Relaxed structures: BSe

Biaxial strain was applied to BSe in the (0001) plane. Positive strain is tensile. The atoms and the rest of the lattice relaxed, so that the only stress is the imposed one.

BSe (R-3m), relaxed in HSE06+D3(BJ) (VASP):
{"group": "R-3m", "cell": {"a": 3.218, "c": 20.597}, "sites": [["B", "6c", 0, 0, 0.0407], ["Se", "6c", 0, 0, 0.2485]]}

BSe (R-3m), -0.8% biaxial strain in the (0001) plane, relaxed in HSE06+D3(BJ) (VASP):
{"group": "R-3m", "cell": {"a": 3.191, "c": 20.645}, "sites": [["B", "6c", 0, 0, 0.0406], ["Se", "6c", 0, 0, 0.2484]]}

BSe (R-3m), +0.8% biaxial strain in the (0001) plane, relaxed in HSE06+D3(BJ) (VASP):
{"group": "R-3m", "cell": {"a": 3.242, "c": 20.552}, "sites": [["B", "6c", 0, 0, 0.0408], ["Se", "6c", 0, 0, 0.2486]]}

BSe (R-3m), +1.6% biaxial strain in the (0001) plane, relaxed in rev-vdW-DF2 (Quantum ESPRESSO) (doubtful: two programs disagree under rev-vdW-DF2):
{"group": "R-3m", "cell": {"a": 3.32, "c": 21.065}, "sites": [["B", "6c", 0, 0, 0.0398], ["Se", "6c", 0, 0, 0.2497]]}

BSe (R-3m), +1.6% biaxial strain in the (0001) plane, relaxed in HSE06+D3(BJ) (VASP):
{"group": "R-3m", "cell": {"a": 3.268, "c": 20.507}, "sites": [["B", "6c", 0, 0, 0.0409], ["Se", "6c", 0, 0, 0.2487]]}

BSe (R-3m), +1.6% biaxial strain in the (0001) plane, other dimensions held, relaxed in r2SCAN+D3(BJ) (VASP) (doubtful: a control may not isolate what it is meant to, or may not be quite as described):
{"group": "R-3m", "cell": {"a": 3.304, "c": 21.011}, "sites": [["B", "6c", 0, 0, 0.0399], ["Se", "6c", 0, 0, 0.2502]]}

BSe (R-3m), +1.6% biaxial strain in the (0001) plane, other dimensions held, relaxed in rev-vdW-DF2 (VASP) (doubtful: a control may not isolate what it is meant to, or may not be quite as described):
{"group": "R-3m", "cell": {"a": 3.32, "c": 21.113}, "sites": [["B", "6c", 0, 0, 0.0398], ["Se", "6c", 0, 0, 0.2498]]}

BSe (R-3m), +1.6% biaxial strain in the (0001) plane, other dimensions held, relaxed in LDA (GPAW) (doubtful: a control may not isolate what it is meant to, or may not be quite as described):
{"group": "R-3m", "cell": {"a": 3.267, "c": 20.852}, "sites": [["B", "6c", 0, 0, 0.04], ["Se", "6c", 0, 0, 0.2499]]}

BSe (R-3m), +1.6% biaxial strain in the (0001) plane, other dimensions held, relaxed in r2SCAN+D4 (VASP) (doubtful: a control may not isolate what it is meant to, or may not be quite as described):
{"group": "R-3m", "cell": {"a": 3.305, "c": 21.348}, "sites": [["B", "6c", 0, 0, 0.0394], ["Se", "6c", 0, 0, 0.2514]]}

BSe (R-3m), +1.6% biaxial strain in the (0001) plane, other dimensions held, relaxed in HSE06+D3(BJ) (VASP) (doubtful: a control may not isolate what it is meant to, or may not be quite as described):
{"group": "R-3m", "cell": {"a": 3.268, "c": 20.761}, "sites": [["B", "6c", 0, 0, 0.0404], ["Se", "6c", 0, 0, 0.2496]]}
